Relaxed structures: HfTiSi2

A uniaxial stress strained HfTiSi2 along [100]. Positive strain is tensile. Indices refer to the conventional cell of the ordered crystal (Pmn21). The atoms and the rest of the lattice relaxed, so that the only stress is the imposed one.

HfTiSi2 (Pmn21), -1% uniaxial strain along [100], relaxed in PBEsol (VASP):
{"group": "Pmn2_1", "cell": {"a": 3.65, "b": 6.672, "c": 5.106}, "sites": [["Hf", "2a", 0, 0.5748, 0.1264], ["Si", "2a", 0, 0.1919, 0.8571], ["Si", "2a", 0, 0.7202, 0.6426], ["Ti", "2a", 0, 0.0751, 0.3739]]}

HfTiSi2 (Pmn21), +1% uniaxial strain along [100], relaxed in PBEsol (VASP):
{"group": "Pmn2_1", "cell": {"a": 3.724, "b": 6.612, "c": 5.092}, "sites": [["Hf", "2a", 0, 0.5744, 0.1283], ["Si", "2a", 0, 0.1924, 0.8572], ["Si", "2a", 0, 0.7206, 0.6425], ["Ti", "2a", 0, 0.0749, 0.372]]}

HfTiSi2 (Pmn21), +2% uniaxial strain along [100], relaxed in PBEsol (VASP):
{"group": "Pmn2_1", "cell": {"a": 3.761, "b": 6.584, "c": 5.086}, "sites": [["Hf", "2a", 0, 0.5743, 0.1291], ["Si", "2a", 0, 0.1926, 0.8572], ["Si", "2a", 0, 0.7208, 0.6425], ["Ti", "2a", 0, 0.0748, 0.3711]]}

HfTiSi2 (Pmn21), +2% uniaxial strain along [100], other dimensions held, relaxed in PBEsol (VASP):
{"group": "Pmn2_1", "cell": {"a": 3.761, "b": 6.641, "c": 5.098}, "sites": [["Hf", "2a", 0, 0.5738, 0.129], ["Si", "2a", 0, 0.1929, 0.8569], ["Si", "2a", 0, 0.7206, 0.6429], ["Ti", "2a", 0, 0.0742, 0.3713]]}
